Relaxed structures: C

Hydrostatic pressure was applied to C. The atoms and the lattice relaxed at each pressure.

C (Fd-3m), at 4 GPa, relaxed in PBEsol (Quantum ESPRESSO):
{"group": "Fd-3m", "origin": 2, "cell": {"a": 3.543}, "sites": [["C", "8b", 0.125, 0.125, 0.625]]}

C (Fd-3m), at 4 GPa, relaxed in PBE (ABINIT):
{"group": "Fd-3m", "origin": 2, "cell": {"a": 3.562}, "sites": [["C", "8b", 0.125, 0.125, 0.625]]}

C (Fd-3m), at 8 GPa, relaxed in PBEsol (Quantum ESPRESSO):
{"group": "Fd-3m", "origin": 2, "cell": {"a": 3.533}, "sites": [["C", "8b", 0.125, 0.125, 0.625]]}

C (Fd-3m), at 8 GPa, relaxed in PBE (ABINIT):
{"group": "Fd-3m", "origin": 2, "cell": {"a": 3.551}, "sites": [["C", "8b", 0.125, 0.125, 0.625]]}

C (Fd-3m), at 12 GPa, relaxed in PBEsol (Quantum ESPRESSO):
{"group": "Fd-3m", "origin": 2, "cell": {"a": 3.524}, "sites": [["C", "8b", 0.125, 0.125, 0.625]]}

C (Fd-3m), at 12 GPa, relaxed in PBE (ABINIT):
{"group": "Fd-3m", "origin": 2, "cell": {"a": 3.541}, "sites": [["C", "8b", 0.125, 0.125, 0.625]]}

C (Fd-3m), at 16 GPa, relaxed in PBEsol (Quantum ESPRESSO):
{"group": "Fd-3m", "origin": 2, "cell": {"a": 3.514}, "sites": [["C", "8b", 0.125, 0.125, 0.625]]}

C (Fd-3m), at 16 GPa, relaxed in PBE (ABINIT):
{"group": "Fd-3m", "origin": 2, "cell": {"a": 3.532}, "sites": [["C", "8b", 0.125, 0.125, 0.625]]}
